Relaxed structures from a DFT study of interstitial Si in ZnSe (F-43m)

They can include metastable forms and reference structures, such as a clean host or a free molecule. Learned potentials proposed many of the starting structures, and made any amorphous part.

A periodic cell (Se64SiZn64, charge +2), relaxed in r2SCAN:
129
Lattice="-11.333 0 11.333 0 11.333 11.333 -11.333 11.333 0" pbc="T T T"
Zn -5.67 5.669 0
Zn -8.498 8.5 0.002
Zn -2.774 0.062 2.801
Zn -5.672 2.849 2.825
Zn -0.02 2.818 2.808
Zn -8.499 5.67 2.829
Zn -2.853 5.668 2.826
Zn -11.318 8.497 2.827
Zn -5.672 8.498 2.829
Zn -8.5 11.319 2.827
Se -4.256 4.247 4.243
Se -7.086 7.08 4.243
Se -9.919 9.911 4.244
Se -12.735 12.77 4.264
Zn -5.674 5.669 5.648
Zn -8.501 8.494 5.647
Zn -5.703 0.066 5.728
Zn -2.843 2.849 5.665
Zn -0.036 5.694 5.696
Zn -14.113 8.469 5.718
Zn -11.325 11.328 5.659
Zn -8.477 14.135 5.688
Se -7.086 4.244 7.067
Se -9.923 7.082 7.069
Se -4.253 7.077 7.071
Se -12.74 9.929 7.098
Se -7.089 9.914 7.067
Se -15.579 12.774 7.108
Se -9.925 12.751 7.084
Se -12.757 15.582 7.091
Zn -8.542 5.625 8.448
Zn -5.645 8.525 8.442
Zn -5.695 2.832 8.497
Zn -2.824 5.69 8.485
Zn -17.005 8.495 8.514
Zn -11.359 8.473 8.474
Zn -14.178 11.332 8.511
Zn -8.479 11.354 8.463
Zn -11.333 14.174 8.506
Zn -8.494 17.004 8.511
Se -9.921 4.241 9.911
Se -12.761 7.08 9.914
Se -7.09 7.077 9.867
Se -15.59 9.909 9.915
Se -4.243 9.91 9.888
Se -9.98 9.978 9.857
Se -18.418 12.737 9.916
Se -7.084 12.743 9.918
Se -12.758 12.756 9.915
Se -15.551 15.556 9.891
Se -9.912 15.583 9.916
Se -12.747 18.417 9.921
Zn -8.645 8.524 11.151
Zn -16.977 16.905 11.244
Zn -8.539 2.788 11.298
Zn -11.375 5.625 11.292
Zn -14.186 8.493 11.333
Zn -2.79 8.553 11.286
Zn -17.007 11.319 11.335
Zn -5.604 11.368 11.265
Zn -8.495 14.18 11.334
Zn -11.32 17.005 11.335
Zn -11.372 11.36 11.356
Zn -14.159 14.151 11.353
Se -12.762 4.247 12.747
Se -15.59 7.08 12.747
Se -18.418 9.911 12.749
Se -12.764 9.911 12.746
Se -15.585 12.736 12.747
Se -9.911 12.745 12.744
Se -4.257 12.746 12.747
Se -12.749 15.586 12.748
Se -7.085 15.582 12.746
Se -9.915 18.414 12.747
Se -9.942 7.082 12.755
Se -7.073 9.885 12.766
Se -21.255 12.738 12.752
Se -18.425 15.535 12.753
Se -15.579 18.434 12.763
Se -12.745 21.249 12.752
Si -7.034 7.252 12.909
Zn -11.39 8.533 14.199
Zn -14.174 11.329 14.176
Zn -8.553 11.369 14.217
Zn -16.978 14.114 14.191
Zn -11.334 14.167 14.173
Zn -19.959 16.839 14.216
Zn -14.13 16.958 14.212
Zn -16.751 20.026 14.338
Se -12.763 7.078 15.58
Se -15.587 9.91 15.579
Se -9.942 9.921 15.588
Se -18.42 12.735 15.583
Se -12.752 12.746 15.577
Se -7.083 12.748 15.574
Se -21.308 15.53 15.649
Se -15.578 15.559 15.579
Se -9.916 15.581 15.574
Se -18.407 18.441 15.558
Se -12.747 18.418 15.58
Se -15.459 21.38 15.711
Zn -14.173 8.51 16.995
Zn -8.553 8.56 17.042
Zn -16.989 11.328 16.993
Zn -11.356 11.355 17.018
Zn -14.152 14.15 17.011
Zn -8.517 14.167 16.993
Zn -16.944 16.947 17.025
Zn -11.333 16.984 16.992
Se -12.752 9.911 18.413
Se -15.586 12.745 18.411
Se -9.919 12.749 18.416
Se -18.415 15.588 18.409
Se -12.75 15.58 18.413
Se -21.242 18.415 18.417
Se -15.589 18.415 18.413
Se -18.415 21.246 18.419
Zn -11.332 8.513 19.834
Zn -14.15 11.35 19.811
Zn -8.516 11.335 19.836
Zn -16.988 14.167 19.828
Zn -11.344 14.16 19.823
Zn -14.17 16.983 19.831
Se -12.749 12.747 21.247
Se -15.59 15.583 21.249
Se -18.417 18.414 21.25
Se -21.247 21.244 21.251
Zn -11.33 11.334 22.649
Zn -14.169 14.167 22.647

A periodic cell (Se27SiZn27, charge +2), relaxed in r2SCAN:
55
Lattice="-8.4998 0 8.4998 0 8.4998 8.4998 -8.4998 8.4998 0" pbc="T T T"
Zn -0.106 0.102 0.109
Zn -2.75 2.751 0.088
Zn -5.68 5.671 0.159
Zn -2.727 0.103 2.732
Zn -0.095 2.743 2.745
Zn -8.488 5.682 2.849
Zn -5.659 2.85 2.855
Zn -2.857 5.664 2.858
Zn -5.681 8.484 2.852
Se -4.257 4.25 4.261
Se -7.08 7.072 4.258
Se -9.91 9.917 4.28
Zn -5.66 0.136 5.666
Zn -8.483 2.848 5.677
Zn -2.853 2.849 5.661
Zn -11.176 5.665 5.66
Zn -5.668 5.669 5.669
Zn -0.161 5.674 5.688
Zn -8.484 8.483 5.656
Zn -2.852 8.485 5.68
Zn -5.669 11.168 5.667
Se -7.077 4.249 7.079
Se -9.898 7.099 7.104
Se -4.254 7.072 7.082
Se -12.731 9.925 7.107
Se -7.106 9.888 7.108
Se -9.942 12.722 7.112
Zn -5.678 2.849 8.485
Zn -8.478 5.663 8.479
Zn -2.85 5.682 8.491
Zn -11.324 8.509 8.51
Zn -5.656 8.483 8.484
Zn -8.507 11.328 8.509
Se -9.919 4.29 9.918
Se -12.732 7.101 9.938
Se -7.101 7.099 9.903
Se -15.559 9.918 9.928
Se -9.917 9.913 9.919
Se -4.279 9.918 9.912
Se -12.729 12.722 9.898
Se -7.106 12.722 9.944
Se -9.918 15.565 9.921
Zn -5.661 5.664 11.182
Zn -8.51 8.511 11.325
Zn -11.328 11.328 11.328
Se -9.934 7.101 12.735
Se -12.729 9.889 12.73
Se -7.102 9.922 12.734
Se -15.608 12.693 12.735
Se -9.893 12.721 12.729
Se -12.678 15.607 12.691
Si -14.177 14.209 14.16
Se -9.926 9.919 15.559
Se -12.73 12.703 15.602
Se -15.648 15.612 15.657

A periodic cell (Se27SiZn27, charge +2), relaxed in r2SCAN:
55
Lattice="-8.4998 0 8.4998 0 8.4998 8.4998 -8.4998 8.4998 0" pbc="T T T"
Zn -2.739 0.105 2.787
Zn -8.442 5.763 2.808
Zn -3.137 5.611 2.932
Se -7.028 7.133 4.248
Se -9.865 10.009 4.236
Se -4.394 4.095 4.311
Se -2.036 6.671 4.888
Zn -8.517 2.9 5.635
Zn -11.244 5.781 5.609
Zn -8.418 8.606 5.61
Zn -5.648 5.72 5.676
Zn -11.327 11.326 5.696
Zn -8.57 14.119 5.966
Se -9.831 7.182 7.033
Se -7.013 10.087 6.974
Se -7.037 4.24 7.06
Se -4.26 7.133 7.127
Se -12.735 9.879 7.1
Se -9.938 12.605 7.251
Zn -5.427 8.846 8.304
Zn -8.373 5.795 8.372
Zn -8.484 0.08 8.523
Zn -11.279 3.043 8.453
Zn -2.807 5.719 8.507
Zn -14.153 5.763 8.506
Zn -11.29 8.472 8.493
Zn -14.126 11.348 8.495
Zn -8.381 11.33 8.551
Se -6.767 7.321 9.636
Se -12.741 7.14 9.95
Se -15.56 9.983 9.924
Se -4.103 10.092 9.889
Se -12.688 12.743 9.902
Se -7.045 12.81 9.91
Se -9.879 15.632 9.895
Se -9.8 4.512 9.988
Se -9.746 9.8 9.992
Si -8.251 8.36 11.111
Zn -5.511 5.791 11.242
Zn -5.699 11.322 11.247
Zn -8.456 2.889 11.32
Zn -14.16 8.581 11.348
Zn -11.27 11.391 11.378
Zn -8.929 6.239 11.735
Se -7.134 9.792 12.609
Se -12.756 10.041 12.739
Se -9.848 12.816 12.712
Se -15.622 13.011 12.664
Se -12.663 15.68 12.695
Zn -14.107 11.55 14.126
Zn -14.127 16.969 14.151
Zn -11.428 8.742 14.289
Se -9.871 10.041 15.618
Se -12.693 12.929 15.55
Se -15.593 15.641 15.597

A periodic cell (Se64SiZn64, charge +2), relaxed in r2SCAN:
129
Lattice="-11.333 0 11.333 0 11.333 11.333 -11.333 11.333 0" pbc="T T T"
Zn -8.488 5.697 2.812
Zn -11.313 8.531 2.808
Zn -2.879 5.667 2.891
Zn -11.377 14.12 2.877
Se -7.065 7.101 4.232
Se -9.904 9.947 4.229
Se -4.28 4.205 4.265
Se -12.782 12.685 4.28
Zn -11.313 5.699 5.622
Zn -5.657 5.683 5.632
Zn -8.461 8.548 5.612
Zn -0.057 5.666 5.706
Zn -11.336 11.297 5.683
Zn -14.177 14.141 5.676
Zn -8.488 14.08 5.781
Se -9.881 7.12 7.035
Se -4.199 7.077 7.03
Se -7.039 10.007 6.983
Se -7.056 4.247 7.057
Se -12.733 9.873 7.12
Se -15.588 12.714 7.086
Se -12.766 15.539 7.109
Se -9.928 12.669 7.153
Zn -5.416 8.742 8.248
Zn -8.433 5.731 8.383
Zn -8.508 0.031 8.508
Zn -11.358 2.92 8.471
Zn -2.802 5.683 8.487
Zn -11.321 8.423 8.498
Zn -17.019 8.524 8.515
Zn -14.164 11.314 8.508
Zn -8.415 11.331 8.491
Zn -16.984 14.16 8.482
Zn -11.325 14.155 8.52
Se -6.792 7.261 9.622
Se -12.782 7.097 9.947
Se -15.6 9.936 9.932
Se -4.152 10.008 9.87
Se -12.719 12.7 9.933
Se -18.419 12.786 9.916
Se -7.077 12.772 9.906
Se -15.56 15.581 9.887
Se -9.917 15.591 9.909
Se -12.734 18.435 9.895
Se -9.857 4.456 10.003
Se -9.759 9.792 9.965
Si -8.264 8.346 11.088
Zn -5.667 11.326 11.244
Zn -11.318 0.033 11.319
Zn -8.5 2.832 11.331
Zn -17.009 5.693 11.339
Zn -5.559 5.729 11.265
Zn -19.829 8.53 11.327
Zn -2.783 8.548 11.29
Zn -17.011 11.364 11.338
Zn -2.96 14.077 11.317
Zn -14.132 14.172 11.324
Zn -8.488 14.207 11.318
Zn -11.315 17.03 11.318
Zn -11.688 5.556 11.44
Zn -14.215 8.522 11.359
Zn -11.325 11.33 11.404
Zn -8.961 6.227 11.748
Se -7.14 9.786 12.587
Se -18.414 9.944 12.746
Se -21.254 12.791 12.749
Se -15.62 12.83 12.736
Se -9.902 12.77 12.731
Se -12.731 15.603 12.726
Se -7.079 15.591 12.748
Se -18.503 15.784 12.687
Se -9.906 18.438 12.736
Se -15.539 18.452 12.709
Se -12.733 21.281 12.733
Se -12.947 4.071 12.827
Se -15.588 7.086 12.772
Se -12.794 9.955 12.763
Se -4.329 12.665 12.757
Se -10.581 6.596 13.404
Zn -19.825 11.366 14.146
Zn -14.127 17.031 14.141
Zn -17.001 19.754 14.15
Zn -16.993 8.537 14.16
Zn -8.578 11.331 14.155
Zn -14.198 11.425 14.164
Zn -11.329 14.204 14.159
Zn -5.692 14.154 14.156
Zn -16.985 14.258 14.178
Zn -14.187 22.631 14.165
Zn -11.513 8.64 14.341
Zn -19.939 16.897 14.493
Se -18.424 12.829 15.534
Se -15.584 9.976 15.559
Se -9.934 9.954 15.623
Se -7.104 12.699 15.551
Se -12.747 12.805 15.577
Se -9.896 15.603 15.562
Se -15.58 15.664 15.571
Se -18.454 18.431 15.608
Se -12.735 18.45 15.564
Se -15.624 21.206 15.563
Se -12.866 7.1 15.697
Se -21.322 15.413 15.769
Zn -16.966 11.455 16.921
Zn -8.53 8.522 17.044
Zn -14.195 8.599 17.026
Zn -11.335 11.426 17.026
Zn -14.16 14.235 16.983
Zn -8.495 14.173 16.962
Zn -17.017 17.02 17.028
Zn -14.172 19.823 17.001
Zn -17.011 22.647 16.994
Se -12.729 9.977 18.414
Se -15.569 12.823 18.395
Se -18.431 15.595 18.429
Se -12.746 15.665 18.405
Se -21.275 18.419 18.418
Se -15.602 18.435 18.428
Se -18.436 21.269 18.43
Se -9.906 12.829 18.451
Zn -11.329 8.538 19.823
Zn -14.097 11.456 19.789
Zn -16.996 14.208 19.824
Zn -19.842 17.026 19.837
Zn -14.204 17.021 19.842
Se -21.249 21.277 21.245
Se -12.709 12.83 21.252
Se -15.601 15.595 21.259
Se -18.423 18.431 21.253

A periodic cell (Se64SiZn64), relaxed in r2SCAN:
129
Lattice="-11.333 0 11.333 0 11.333 11.333 -11.333 11.333 0" pbc="T T T"
Zn -2.827 2.836 0.013
Zn -5.658 2.831 2.842
Zn -2.828 5.662 2.833
Zn -14.164 11.337 2.846
Zn -11.332 14.165 2.84
Se -7.056 6.926 4.079
Se -10.021 9.92 4.135
Se -4.236 4.24 4.253
Se -12.742 12.745 4.263
Zn -8.529 8.396 5.352
Zn -5.696 5.637 5.644
Zn -11.3 5.697 5.697
Zn -11.343 11.294 5.669
Zn -14.165 14.156 5.668
Zn -11.341 16.998 5.683
Si -7.016 9.881 6.255
Se -9.87 7.117 7.042
Se -7.093 4.244 7.087
Se -4.295 7.1 7.072
Se -12.756 9.904 7.098
Se -15.587 12.745 7.088
Se -9.923 12.736 7.1
Se -12.774 15.589 7.09
Se -7.583 9.5 8.347
Zn -8.502 0.001 8.503
Zn -11.321 2.844 8.504
Zn -5.676 2.832 8.503
Zn -14.142 5.677 8.505
Zn -8.494 5.694 8.498
Zn -2.864 5.674 8.492
Zn -16.997 8.498 8.504
Zn -11.293 8.514 8.495
Zn -14.174 11.332 8.508
Zn -11.362 14.173 8.5
Zn -8.507 17.008 8.512
Zn -11.335 19.833 8.507
Zn -5.502 8.316 8.808
Zn -8.726 11.577 8.87
Se -9.914 4.261 9.915
Se -12.721 7.084 9.911
Se -15.582 9.91 9.925
Se -18.419 12.746 9.923
Se -12.774 12.762 9.929
Se -15.588 15.575 9.922
Se -9.937 15.583 9.914
Se -12.769 18.412 9.907
Se -4.167 9.947 9.982
Se -7.047 12.864 10.005
Se -7.071 6.907 10.101
Se -10.114 9.94 10.118
Zn -8.508 2.841 11.325
Zn -16.987 5.67 11.33
Zn -11.338 5.659 11.339
Zn -14.15 8.49 11.315
Zn -22.662 11.335 11.336
Zn -17 11.332 11.34
Zn -5.671 11.335 11.348
Zn -14.176 14.181 11.335
Zn -11.366 16.993 11.318
Zn -8.503 19.826 11.338
Zn -8.539 8.479 11.364
Zn -8.531 14.216 11.376
Zn -14.142 19.818 11.371
Zn -11.471 11.39 11.472
Zn -16.962 16.888 11.461
Se -15.554 7.068 12.728
Se -18.417 9.907 12.749
Se -7.095 9.912 12.746
Se -21.255 12.761 12.74
Se -15.585 12.759 12.746
Se -7.057 15.564 12.733
Se -9.94 18.393 12.722
Se -12.761 21.261 12.743
Se -12.744 4.244 12.76
Se -9.944 7.058 12.789
Se -12.795 9.886 12.805
Se -9.937 12.777 12.78
Se -4.24 12.75 12.763
Se -18.447 15.542 12.806
Se -12.762 15.587 12.756
Se -15.568 18.404 12.781
Zn -16.98 8.482 14.13
Zn -19.843 11.338 14.149
Zn -8.544 16.912 14.08
Zn -11.395 19.794 14.11
Zn -11.345 8.489 14.197
Zn -5.671 8.502 14.164
Zn -8.509 11.339 14.16
Zn -14.159 11.357 14.155
Zn -16.989 14.174 14.173
Zn -11.35 14.191 14.186
Zn -19.848 16.994 14.199
Zn -14.157 17 14.193
Se -15.538 9.916 15.519
Se -12.762 7.069 15.604
Se -9.918 9.916 15.583
Se -7.086 12.747 15.58
Se -18.419 12.778 15.552
Se -12.752 12.761 15.587
Se -21.262 15.571 15.61
Se -15.578 15.587 15.592
Se -9.929 15.585 15.589
Se -18.419 18.418 15.586
Se -12.745 18.404 15.597
Se -15.585 21.245 15.585
Zn -14.171 8.526 16.992
Zn -8.503 8.504 17.003
Zn -11.331 11.343 16.994
Zn -5.671 11.333 16.999
Zn -16.835 11.476 16.969
Zn -19.815 14.167 17.009
Zn -14.119 14.22 17.002
Zn -8.505 14.169 16.99
Zn -16.995 17.012 17
Zn -14.166 19.83 16.998
Se -12.741 9.915 18.412
Se -9.916 12.75 18.416
Se -18.418 15.6 18.422
Se -12.715 15.611 18.427
Se -21.252 18.416 18.422
Se -15.575 18.412 18.424
Se -18.417 21.245 18.422
Se -15.506 12.828 18.452
Zn -14.123 11.346 19.834
Zn -16.985 14.22 19.836
Se -12.73 12.765 21.261
Se -15.554 15.6 21.26
Se -18.413 18.412 21.257
Se -21.25 21.244 21.256

A periodic cell (Se27SiZn27), relaxed in r2SCAN:
55
Lattice="-8.4998 0 8.4998 0 8.4998 8.4998 -8.4998 8.4998 0" pbc="T T T"
Zn -8.388 8.264 0.243
Si -6.786 7.56 2.21
Zn -8.524 11.335 2.893
Se -4.317 4.33 4.179
Se -10.041 9.956 4.22
Se -7.545 6.944 4.398
Zn -2.924 2.924 5.622
Zn -5.783 5.699 5.601
Zn -8.661 8.645 5.695
Zn -5.668 11.326 5.665
Se -9.864 7.03 7.021
Se -4.33 7.087 7.001
Se -12.748 9.919 7.041
Se -7.076 4.196 7.079
Se -7.112 9.923 7.053
Se -9.958 12.761 7.056
Zn -11.145 8.603 8.319
Zn -2.978 5.636 8.422
Zn -8.491 5.629 8.489
Zn -5.707 8.495 8.473
Zn -14.155 11.295 8.492
Zn -2.808 11.265 8.477
Zn -8.492 11.383 8.461
Zn -14.142 5.72 8.558
Se -12.269 6.934 9.604
Se -9.863 4.159 9.892
Se -7.088 7.053 9.901
Se -9.867 9.941 9.887
Se -4.309 9.911 9.896
Se -12.782 12.703 9.914
Se -7.118 12.757 9.931
Se -10.15 15.487 9.926
Se -15.586 9.991 10.002
Zn -11.207 5.591 11.312
Zn -5.686 5.644 11.329
Zn -8.489 8.494 11.314
Zn -2.953 8.486 11.335
Zn -11.318 11.328 11.288
Zn -5.712 11.33 11.319
Zn -8.769 14.02 11.304
Zn -13.278 8.285 11.39
Se -9.885 7.064 12.748
Se -7.091 9.897 12.751
Se -9.981 12.607 12.827
Se -15.581 12.726 12.769
Se -12.778 15.527 12.773
Se -12.575 9.955 12.856
Zn -5.677 8.482 14.149
Zn -8.52 11.233 14.245
Zn -11.365 14.114 14.191
Zn -16.983 14.16 14.171
Zn -11.216 8.484 14.261
Se -12.763 12.69 15.616
Se -15.548 15.543 15.558
Se -9.809 9.775 15.735

A periodic cell (Se27SiZn27, charge -2), relaxed in r2SCAN:
55
Lattice="-8.4998 0 8.4998 0 8.4998 8.4998 -8.4998 8.4998 0" pbc="T T T"
Zn -5.685 5.687 0.012
Zn -8.5 5.72 2.832
Zn -2.883 5.685 2.845
Zn -8.823 11.041 3.171
Se -4.245 4.206 4.241
Se -7.097 7.185 4.183
Se -10.232 9.676 4.565
Zn -5.584 5.856 5.433
Zn -5.715 11.3 5.697
Zn -8.509 14.194 5.724
Zn -8.565 8.338 5.764
Zn -11.483 11.308 5.809
Se -6.97 4.385 6.668
Se -4.181 7.137 7.011
Se -7.105 9.812 7.107
Se -9.909 12.705 7.074
Se -9.862 6.834 7.219
Se -12.811 9.764 7.153
Zn -5.22 3.272 8.059
Zn -2.603 5.856 8.407
Zn -8.397 0.219 8.527
Zn -11.273 8.366 8.507
Zn -5.679 8.4 8.507
Zn -8.49 11.295 8.495
Zn -8.345 5.196 8.638
Zn -2.866 11.302 8.556
Se -6.846 3.359 9.687
Se -12.337 12.901 9.809
Se -7.066 6.941 9.903
Se -9.874 9.827 9.903
Se -4.282 9.814 9.938
Se -7.097 12.729 9.927
Se -9.858 15.681 9.928
Se -12.775 7.085 9.954
Se -10.084 4.141 10.097
Si -15.971 9.778 10.313
Zn -14.172 8.712 11.209
Zn -14.311 13.696 11.179
Zn -8.458 8.384 11.291
Zn -11.246 11.334 11.285
Zn -5.671 11.296 11.321
Zn -11.44 16.842 11.396
Se -7.068 9.822 12.711
Se -12.717 9.991 12.727
Se -9.893 12.762 12.727
Se -12.878 15.342 12.706
Se -9.929 7.082 12.767
Se -15.757 12.649 12.925
Zn -11.292 8.624 14.127
Zn -8.453 11.329 14.074
Zn -14.173 16.867 14.118
Zn -11.361 14.136 14.197
Se -9.892 9.993 15.555
Se -12.793 12.697 15.631
Se -15.625 15.595 15.621

A periodic cell (Se27SiZn27, charge -2), relaxed in r2SCAN:
55
Lattice="-8.4998 0 8.4998 0 8.4998 8.4998 -8.4998 8.4998 0" pbc="T T T"
Zn -8.319 6.065 2.4
Zn -2.788 5.602 2.844
Zn -8.494 11.273 2.839
Se -7.028 7.069 4.228
Se -4.233 4.187 4.281
Se -9.904 9.824 4.283
Zn -8.135 3.313 5.139
Zn -5.716 5.569 5.668
Zn -14.03 8.394 5.67
Zn -8.495 8.393 5.691
Zn -11.288 11.285 5.701
Zn -8.489 14.135 5.702
Zn -5.671 11.2 5.763
Zn -2.976 8.278 5.87
Se -7.022 4.143 7.136
Se -9.882 6.928 7.116
Se -12.67 9.845 7.132
Se -9.901 12.697 7.149
Se -4.424 6.83 7.217
Se -7.121 9.784 7.18
Zn -8.358 0.313 8.18
Zn -11.261 8.411 8.547
Zn -8.496 5.524 8.553
Zn -5.727 8.354 8.621
Zn -14.033 11.316 8.59
Zn -8.497 11.28 8.577
Zn -11.341 14.089 8.633
Zn -2.996 11.064 8.678
Se -9.957 15.788 9.694
Se -9.967 4.123 9.941
Se -12.723 7.019 9.937
Se -15.521 9.893 9.919
Se -7.025 12.74 9.887
Se -9.886 9.837 10.02
Se -7.106 6.899 10.052
Se -12.62 12.594 10.097
Se -4.431 9.743 10.154
Zn -14.14 8.478 11.316
Zn -8.499 8.404 11.422
Zn -5.722 11.31 11.409
Zn -14.089 14.037 11.437
Zn -11.345 16.844 11.407
Zn -11.095 11.197 11.764
Se -9.659 13.207 12.233
Se -9.958 7 12.809
Se -12.835 9.721 12.831
Se -7.028 9.818 12.802
Se -15.592 12.634 12.831
Se -12.627 15.366 12.889
Se -10.243 11.193 14.299
Zn -11.081 13.693 14.261
Se -15.528 15.559 15.568
Se -12.835 12.636 15.721
Si -10.333 9.572 15.882
Zn -14.147 14.154 16.972

A periodic cell (Se64SiZn64, charge -1, atomic moments summing to 0.5 μB), relaxed in r2SCAN:
129
Lattice="-11.333 0 11.333 0 11.333 11.333 -11.333 11.333 0" pbc="T T T"
Zn -5.686 5.675 0.011
Zn -8.501 5.686 2.831
Zn -11.338 8.535 2.839
Zn -2.928 5.716 2.87
Zn -11.559 14.161 3.06
Se -7.076 7.093 4.246
Se -4.274 4.23 4.271
Se -9.913 9.891 4.287
Se -12.883 12.645 4.389
Zn -11.327 5.679 5.657
Zn -5.649 5.688 5.651
Zn -8.48 8.53 5.652
Zn -11.333 11.265 5.71
Zn -14.229 14.165 5.734
Zn -8.522 14.166 5.709
Zn -11.373 17.056 5.771
Se -7.039 4.242 7.038
Se -9.93 7.149 7.026
Se -4.239 7.101 7.074
Se -12.765 9.86 7.131
Se -7.066 9.948 7.063
Se -15.607 12.699 7.113
Se -9.923 12.71 7.109
Se -12.769 15.564 7.114
Zn -8.41 5.805 8.314
Zn -14.157 5.658 8.527
Zn -2.816 5.691 8.485
Zn -5.637 8.556 8.47
Zn -14.17 11.297 8.524
Zn -8.503 11.302 8.516
Zn -11.331 14.149 8.508
Zn -16.98 14.164 8.485
Zn -5.679 14.167 8.512
Zn -8.509 17.008 8.521
Zn -11.36 8.434 8.556
Se -9.831 4.377 9.597
Se -7.028 7.115 9.865
Se -15.579 9.875 9.939
Se -9.911 9.868 9.932
Se -4.228 9.946 9.9
Se -18.368 12.694 9.875
Se -12.741 12.719 9.926
Se -7.09 12.73 9.927
Se -15.533 15.577 9.876
Se -9.924 15.575 9.928
Se -12.742 18.428 9.912
Se -12.704 6.97 9.985
Zn -8.101 3.204 10.942
Zn -5.47 5.812 11.244
Zn -14.136 8.436 11.324
Zn -8.499 8.431 11.336
Zn -2.809 8.537 11.317
Zn -19.848 8.557 11.349
Zn -11.326 11.296 11.339
Zn -5.679 11.302 11.338
Zn -14.147 14.163 11.327
Zn -8.501 14.159 11.338
Zn -11.329 17.019 11.336
Zn -11.386 0.114 11.354
Zn -11.24 5.387 11.404
Zn -16.981 11.297 11.375
Zn -2.877 14.165 11.352
Se -9.755 3.291 12.635
Se -9.899 6.985 12.742
Se -7.094 9.87 12.748
Se -15.538 12.721 12.744
Se -12.741 15.584 12.747
Se -18.087 15.726 12.665
Se -12.777 21.235 12.748
Se -12.928 4.255 12.843
Se -15.626 7.113 12.757
Se -18.437 9.95 12.788
Se -12.729 9.863 12.752
Se -9.915 12.728 12.752
Se -4.272 12.71 12.76
Se -7.091 15.575 12.761
Se -9.919 18.436 12.755
Se -15.515 18.487 12.765
Si -21.545 12.456 13.049
Zn -11.312 8.415 14.149
Zn -16.935 14.171 14.142
Zn -19.893 16.727 14.091
Zn -17.019 8.541 14.165
Zn -14.136 11.298 14.162
Zn -8.503 11.296 14.161
Zn -19.858 11.428 14.219
Zn -5.671 14.148 14.167
Zn -11.327 14.162 14.162
Zn -14.154 17.012 14.164
Zn -17.048 19.772 14.195
Zn -14.206 22.601 14.17
Se -18.475 18.31 15.545
Se -12.773 7.082 15.607
Se -15.588 9.937 15.587
Se -9.915 9.863 15.566
Se -12.739 12.738 15.575
Se -7.089 12.719 15.578
Se -18.387 12.819 15.596
Se -15.559 15.594 15.586
Se -9.911 15.583 15.578
Se -12.746 18.422 15.583
Se -15.626 21.194 15.605
Se -21.347 15.597 15.773
Zn -14.165 8.532 16.998
Zn -11.327 11.297 16.97
Zn -16.995 11.389 16.986
Zn -14.156 14.172 16.99
Zn -8.491 14.163 16.983
Zn -17.02 16.991 16.996
Zn -19.82 19.774 16.975
Zn -14.179 19.804 17.018
Zn -17.02 22.632 17.007
Se -12.753 9.936 18.422
Se -9.907 12.719 18.373
Se -15.583 12.777 18.414
Se -18.426 15.586 18.446
Se -12.752 15.595 18.393
Se -15.594 18.385 18.434
Se -18.434 21.211 18.419
Se -21.254 18.451 18.466
Zn -8.538 11.3 19.821
Zn -14.157 11.386 19.824
Zn -11.309 14.168 19.762
Zn -17.006 19.811 19.843
Zn -11.329 8.546 19.857
Se -12.768 12.821 21.213
Se -15.613 15.586 21.261
Se -18.441 18.43 21.277
Se -21.286 21.289 21.276

A periodic cell (Se27SiZn27, charge -1, atomic moments summing to 0.5 μB), relaxed in r2SCAN:
55
Lattice="-8.4998 0 8.4998 0 8.4998 8.4998 -8.4998 8.4998 0" pbc="T T T"
Zn -2.919 5.703 2.824
Zn -5.807 8.504 2.79
Zn -11.141 8.577 3.044
Zn -9.127 6.286 3.221
Se -4.29 4.251 4.25
Se -7.203 7.18 4.332
Se -9.884 10.065 4.396
Zn -5.809 5.631 5.577
Zn -2.915 8.457 5.626
Zn -0.04 5.712 5.719
Zn -5.694 11.335 5.668
Zn -2.864 2.961 5.752
Zn -8.505 8.607 5.808
Se -4.412 7.051 6.968
Se -7.194 4.249 7.056
Se -9.997 7.123 7.091
Se -12.796 9.958 7.062
Se -7.069 9.969 7.173
Se -9.968 12.811 7.162
Zn -8.302 0.161 8.221
Zn -5.801 2.806 8.448
Zn -3.146 5.614 8.487
Zn -8.565 5.713 8.488
Zn -11.422 8.543 8.516
Zn -5.638 8.512 8.528
Zn -2.848 11.303 8.51
Zn -5.728 14.077 8.502
Zn -8.475 11.433 8.585
Se -8.489 15.108 9.33
Se -9.97 4.28 9.913
Se -12.845 7.093 9.902
Se -7.119 7.092 9.909
Se -9.972 9.942 9.908
Se -15.685 9.983 9.919
Se -12.958 12.646 9.915
Se -4.152 9.842 9.96
Se -6.946 12.598 9.993
Si -10.594 15.511 9.985
Zn -8.553 8.526 11.313
Zn -5.586 11.229 11.297
Zn -11.435 11.337 11.302
Zn -8.539 2.933 11.355
Zn -5.713 5.698 11.354
Se -9.953 7.073 12.734
Se -12.832 9.883 12.723
Se -7.136 9.94 12.713
Se -10.022 12.733 12.741
Se -12.758 15.603 12.734
Se -15.613 12.779 12.787
Zn -5.608 8.586 14.013
Zn -8.578 11.346 14.107
Zn -11.41 14.163 14.173
Se -15.374 15.591 15.344
Se -9.974 9.89 15.516
Se -12.75 12.71 15.587
